Relaxed structures: Ca4Al6O13

In Ca4Al6O13, one Al atom in 12 was replaced by Ga, Sn or Pb. All runs used one cell of 46 atoms, in which the atoms and the lattice relaxed.

Ca4Al6O13 (I-43m), relaxed in HSE06:
{"group": "I-43m", "cell": {"a": 8.798}, "sites": [["Al", "12d", 0, 0.25, 0.5], ["Ca", "8c", 0.154, 0.154, 0.846], ["O", "2a", 0, 0, 0], ["O", "24g", 0.0897, 0.3604, 0.3604]]}

Ga substituting for Al in Ca4Al6O13 (I-43m), 1 in 12, relaxed in HSE06:
{"group": "P-4", "cell": {"a": 8.819, "c": 8.802}, "sites": [["Al", "1a", 0, 0, 0], ["Al", "1b", 0, 0, 0.5], ["Al", "1c", 0.5, 0.5, 0], ["Al", "4h", 0.0033, 0.2499, 0.7515], ["Al", "4h", 0.2478, 0.5036, 0.7523], ["Ca", "4h", 0.1481, 0.3419, 0.4057], ["Ca", "4h", 0.1569, 0.6513, 0.0982], ["Ga", "1d", 0.5, 0.5, 0.5], ["O", "2g", 0, 0.5, 0.2517], ["O", "4h", 0.0852, 0.857, 0.6087], ["O", "4h", 0.0933, 0.1358, 0.8877], ["O", "4h", 0.1351, 0.6404, 0.8427], ["O", "4h", 0.1415, 0.3618, 0.6619], ["O", "4h", 0.3576, 0.4137, 0.8916], ["O", "4h", 0.3577, 0.5984, 0.6158]]}

Ga substituting for Al in Ca4Al6O13 (I-43m), 1 in 12, relaxed in PBEsol:
{"group": "P-4", "cell": {"a": 8.804, "c": 8.787}, "sites": [["Al", "1a", 0, 0, 0], ["Al", "1b", 0, 0, 0.5], ["Al", "1c", 0.5, 0.5, 0], ["Al", "4h", 0.0033, 0.2499, 0.7515], ["Al", "4h", 0.248, 0.5035, 0.7521], ["Ca", "4h", 0.147, 0.3429, 0.4047], ["Ca", "4h", 0.1559, 0.6502, 0.0991], ["Ga", "1d", 0.5, 0.5, 0.5], ["O", "2g", 0, 0.5, 0.2515], ["O", "4h", 0.0879, 0.8575, 0.6092], ["O", "4h", 0.0959, 0.1352, 0.887], ["O", "4h", 0.1347, 0.6398, 0.8451], ["O", "4h", 0.141, 0.3625, 0.6591], ["O", "4h", 0.3581, 0.4109, 0.8911], ["O", "4h", 0.3588, 0.6011, 0.6165]]}

Ga substituting for Al in Ca4Al6O13 (I-43m), 1 in 12, relaxed in r2SCAN:
{"group": "P-4", "cell": {"a": 8.814, "c": 8.797}, "sites": [["Al", "1a", 0, 0, 0], ["Al", "1b", 0, 0, 0.5], ["Al", "1c", 0.5, 0.5, 0], ["Al", "4h", 0.0041, 0.2499, 0.7516], ["Al", "4h", 0.2479, 0.5043, 0.7522], ["Ca", "4h", 0.147, 0.3413, 0.4057], ["Ca", "4h", 0.1574, 0.6503, 0.0984], ["Ga", "1d", 0.5, 0.5, 0.5], ["O", "2g", 0, 0.5, 0.2517], ["O", "4h", 0.0845, 0.8562, 0.6081], ["O", "4h", 0.0943, 0.1351, 0.8873], ["O", "4h", 0.1348, 0.6408, 0.8428], ["O", "4h", 0.1421, 0.3623, 0.6617], ["O", "4h", 0.357, 0.4142, 0.8921], ["O", "4h", 0.3586, 0.5995, 0.6163]]}

Sn substituting for Al in Ca4Al6O13 (I-43m), 1 in 12, spin-polarized, relaxed in HSE06:
{"group": "P-4", "cell": {"a": 8.856, "c": 8.811}, "sites": [["Al", "1a", 0, 0, 0], ["Al", "1b", 0, 0, 0.5], ["Al", "1c", 0.5, 0.5, 0], ["Al", "4h", 0.0136, 0.2494, 0.7554], ["Al", "4h", 0.2403, 0.5139, 0.7602], ["Ca", "4h", 0.1309, 0.3302, 0.4106], ["Ca", "4h", 0.1643, 0.6427, 0.1038], ["O", "2g", 0, 0.5, 0.2578], ["O", "4h", 0.0716, 0.8473, 0.6031], ["O", "4h", 0.103, 0.1253, 0.8824], ["O", "4h", 0.1206, 0.6422, 0.8519], ["O", "4h", 0.1476, 0.3664, 0.6654], ["O", "4h", 0.3483, 0.4233, 0.8994], ["O", "4h", 0.3527, 0.6202, 0.634], ["Sn", "1d", 0.5, 0.5, 0.5]]}

Sn substituting for Al in Ca4Al6O13 (I-43m), 1 in 12, spin-polarized, relaxed in PBEsol:
{"group": "P-4", "cell": {"a": 8.83, "c": 8.79}, "sites": [["Al", "1a", 0, 0, 0], ["Al", "1b", 0, 0, 0.5], ["Al", "1c", 0.5, 0.5, 0], ["Al", "4h", 0.0154, 0.2495, 0.7551], ["Al", "4h", 0.2408, 0.5151, 0.76], ["Ca", "4h", 0.1281, 0.33, 0.4094], ["Ca", "4h", 0.1643, 0.6401, 0.1044], ["O", "2g", 0, 0.5, 0.2574], ["O", "4h", 0.0729, 0.8455, 0.6019], ["O", "4h", 0.1068, 0.1232, 0.8808], ["O", "4h", 0.1194, 0.6426, 0.8537], ["O", "4h", 0.1485, 0.3678, 0.662], ["O", "4h", 0.3467, 0.4216, 0.9006], ["O", "4h", 0.3569, 0.6239, 0.6365], ["Sn", "1d", 0.5, 0.5, 0.5]]}

Sn substituting for Al in Ca4Al6O13 (I-43m), 1 in 12, spin-polarized, relaxed in r2SCAN:
{"group": "P-4", "cell": {"a": 8.838, "c": 8.797}, "sites": [["Al", "1a", 0, 0, 0], ["Al", "1b", 0, 0, 0.5], ["Al", "1c", 0.5, 0.5, 0], ["Al", "4h", 0.017, 0.2493, 0.7553], ["Al", "4h", 0.2402, 0.5165, 0.7603], ["Ca", "4h", 0.1277, 0.3282, 0.41], ["Ca", "4h", 0.1666, 0.639, 0.1034], ["O", "2g", 0, 0.5, 0.2573], ["O", "4h", 0.0689, 0.8446, 0.6012], ["O", "4h", 0.1061, 0.1228, 0.8809], ["O", "4h", 0.1182, 0.6435, 0.8518], ["O", "4h", 0.1502, 0.3676, 0.6644], ["O", "4h", 0.3446, 0.4261, 0.9027], ["O", "4h", 0.3565, 0.6238, 0.6376], ["Sn", "1d", 0.5, 0.5, 0.5]]}

Pb substituting for Al in Ca4Al6O13 (I-43m), 1 in 12, spin-polarized, relaxed in HSE06:
{"group": "P-4", "cell": {"a": 8.855, "c": 8.817}, "sites": [["Al", "1a", 0, 0, 0], ["Al", "1b", 0, 0, 0.5], ["Al", "1c", 0.5, 0.5, 0], ["Al", "4h", 0.0181, 0.2497, 0.7562], ["Al", "4h", 0.2381, 0.5176, 0.7633], ["Ca", "4h", 0.1254, 0.3264, 0.4115], ["Ca", "4h", 0.1661, 0.6391, 0.1049], ["O", "2g", 0, 0.5, 0.2595], ["O", "4h", 0.0664, 0.8439, 0.6012], ["O", "4h", 0.1063, 0.1221, 0.8808], ["O", "4h", 0.1142, 0.642, 0.8548], ["O", "4h", 0.1513, 0.368, 0.6656], ["O", "4h", 0.3451, 0.426, 0.9025], ["O", "4h", 0.3505, 0.6308, 0.6448], ["Pb", "1d", 0.5, 0.5, 0.5]]}

Pb substituting for Al in Ca4Al6O13 (I-43m), 1 in 12, spin-polarized, relaxed in PBEsol:
{"group": "P-4", "cell": {"a": 8.817, "c": 8.788}, "sites": [["Al", "1a", 0, 0, 0], ["Al", "1b", 0, 0, 0.5], ["Al", "1c", 0.5, 0.5, 0], ["Al", "4h", 0.0217, 0.2496, 0.7557], ["Al", "4h", 0.2382, 0.5199, 0.7638], ["Ca", "4h", 0.1222, 0.3257, 0.4098], ["Ca", "4h", 0.1671, 0.6346, 0.1049], ["O", "2g", 0, 0.5, 0.2589], ["O", "4h", 0.0667, 0.841, 0.5993], ["O", "4h", 0.1112, 0.6427, 0.8567], ["O", "4h", 0.1114, 0.1188, 0.8785], ["O", "4h", 0.154, 0.3698, 0.6618], ["O", "4h", 0.3408, 0.4255, 0.9065], ["O", "4h", 0.3566, 0.6363, 0.6511], ["Pb", "1d", 0.5, 0.5, 0.5]]}

Pb substituting for Al in Ca4Al6O13 (I-43m), 1 in 12, spin-polarized, relaxed in r2SCAN:
{"group": "P-4", "cell": {"a": 8.827, "c": 8.797}, "sites": [["Al", "1a", 0, 0, 0], ["Al", "1b", 0, 0, 0.5], ["Al", "1c", 0.5, 0.5, 0], ["Al", "4h", 0.0225, 0.2494, 0.7558], ["Al", "4h", 0.2377, 0.5205, 0.7639], ["Ca", "4h", 0.1221, 0.3245, 0.4101], ["Ca", "4h", 0.1689, 0.6342, 0.1039], ["O", "2g", 0, 0.5, 0.2588], ["O", "4h", 0.0637, 0.8411, 0.5993], ["O", "4h", 0.1101, 0.1191, 0.8791], ["O", "4h", 0.1107, 0.6432, 0.8544], ["O", "4h", 0.1553, 0.3692, 0.664], ["O", "4h", 0.3397, 0.4293, 0.9078], ["O", "4h", 0.3558, 0.6351, 0.6511], ["Pb", "1d", 0.5, 0.5, 0.5]]}
